Tetragonal GaAl4Sb2As3 from first principles

This crystal was built from GaAl4P2As3 (I-4m2; itself made from AlAs by substitution) by replacing P by Sb.

HSE06: hybrid DFT (VASP), gave the structure
r2SCAN: meta-GGA DFT (VASP), relaxed for itself
MACE-MPA-0: machine-learned potential, relaxed for itself

Computing times, on virtual CPUs of a shared Intel Xeon server
Method | k-points | One run
HSE06 (VASP) | 3×3×3 | 9.4 min on 2 CPUs
r2SCAN (VASP) | 6×6×6 | 4 min on 1 CPU
r2SCAN+D3(BJ) (VASP) | 6×6×6 | 3.1 min on 2 CPUs
DSH (VASP) | 4×4×4 | 4.5 min on 16 CPUs
MACE-MPA-0 | n/a | under 1 s on 1 CPU
One run is the wall time to compute the 10-atom cell from scratch, at fixed geometry with those k-points, plus any analysis of its bands, orbitals and charges, which differs between methods. One run of DSH (VASP) leaves out the run for its permittivity. Semilocal runs correct the energies, forces and stresses of HSE06 (VASP) for a coarse k-mesh, and a single run's time leaves them out.

Spin-orbit coupling is left out of the properties listed below, though the crystal holds Sb. The HSE06 k-mesh is coarse, which can put its gap about 0.1 eV off.

The crystal is tetragonal (I-4m2). Its primitive cell in extended XYZ format, in Å:
10
Lattice="0 -4.1562 0 -4.1562 0 0 2.0781 -2.0781 -14.6117" pbc="T T T"
Al 0 -4.156 -8.674
Al -2.078 -2.078 -11.423
Al 0 -4.156 -3.189
Al -2.078 -2.078 -5.937
Sb -2.078 -4.156 -13.029
Sb -2.078 -4.156 -1.583
Ga -2.078 -2.078 0
As 0 -2.078 -10.046
As 0 -2.078 -4.566
As -2.078 -4.156 -7.306

Method | Band gap (eV) | Formation energy (eV/atom) | Volume per atom (Å³) | Bulk modulus (GPa)
HSE06 | 1.41 | −0.459 | 25.24 | 66
r2SCAN | 1.05 | −0.443 | 25.28 | 67
MACE-MPA-0 | n/a | −0.334 | 25.66 | 65

In HSE06 the gap is direct; the valence edge is mainly Sb p. SG4 typically makes a semiconductor's gap 1.2 eV too narrow. SG4 in the program VASP disagrees on the band gap, giving 0.58 eV. WC in the program ABINIT disagrees on the band gap, giving 0.63 eV.

At 0 K, PBEsol in the program VASP finds no imaginary vibration at the zone centre.